Computed properties of LiSr2O6I (R-3)

LiSr2O6I was built from KSr2O6I (R-3) by replacing K by Li.

Our DFT code relaxed the cell in r2SCAN, with our DFT code's soft PAW datasets, plane waves to 500 eV, Gaussian smearing of 0.02 eV. That geometry also served for the hybrid HSE06 (VASP). A copy was also relaxed with PBEsol (VASP).

Computing times, on virtual CPUs of a shared AMD EPYC server
Method | k-points | One run
r2SCAN (our DFT code) | 5×5×5 | 20 s on 1 CPU
PBEsol (VASP) | 5×5×5 | not given
r2SCAN+D4 (our DFT code) | 5×5×5 | 13 s on 1 CPU
rMGGAC (VASP) | 5×5×5 | not given
MN15 (VASP) | 3×3×3 | not given
HSE06 (VASP) | 3×3×3 | not given
HSE06+BSE (VASP) | 5×5×5 | not given
One run is the wall time to compute the 10-atom cell from scratch, at fixed geometry with those k-points, plus any analysis of its bands, orbitals and charges, which differs between methods. The time of a method with +BSE in its name includes its semilocal bands and screening, but not the run whose gap it borrows.

Spin-orbit coupling is left out of the properties listed below, though the crystal holds I. The formation energy's elemental references include the I2 molecule.

{"space_group": "R-3 (No. 148, hexagonal axes)", "abc_angstrom": [5.618, 5.618, 13.629], "angles": [90, 90, 120], "sites": [["O", "18f", 0.2126, 0.3541, 0.0875], ["Li", "3a", 0, 0, 0], ["Sr", "6c", 0, 0, 0.2498], ["I", "3b", 0, 0, 0.5]]}

Property | r2SCAN | HSE06 | PBEsol
Band gap (eV) | 3.46 | 4.53 | 2.61
Formation energy (eV/atom) | −2.053 | n/a | −2.012
Volume per atom (Å³) | 12.42 | n/a | 12.36
Mean static permittivity | 15.1 | n/a | 15.8
Bulk modulus (GPa) | n/a | n/a | 87
Harmonic-mean electron mass (m_e) | 0.705 | n/a | 0.705

In r2SCAN the valence edge is mainly O p; the conduction edge is mainly O p and I s. MN15 typically makes a semiconductor's gap 1.1 eV too wide. The hybrid MN15 in the program VASP disagrees on the band gap, giving 6.55 eV. Excitons were added by the Bethe-Salpeter equation (HSE06+BSE, in VASP), on r2SCAN bands moved rigidly to the gap of HSE06. In tests, such excitons' binding energies lay 10 to 90% above those of published calculations. The ions are held still. In a polar crystal their screening weakens the real binding, at times severalfold if it is well under 1 eV. The equation's k-mesh and limited bands can put its refractive index 5% off, or 10% near the absorption edge. HSE06's gap is often 1 to 3 eV too narrow in a wide-gap crystal, and about 1 eV in a thin film, which puts the excitons too low by as much, and an index up to 15% too high. In HSE06+BSE, the lowest direct exciton's binding energy is 1.34 eV and the mean refractive index at 589 nm is 1.93. The binding energy counts from the smallest direct gap, and that exciton is dark or weak.

At 0 K, r2SCAN finds no imaginary vibration at the zone centre, though PBEsol in our DFT code finds it unstable against strain.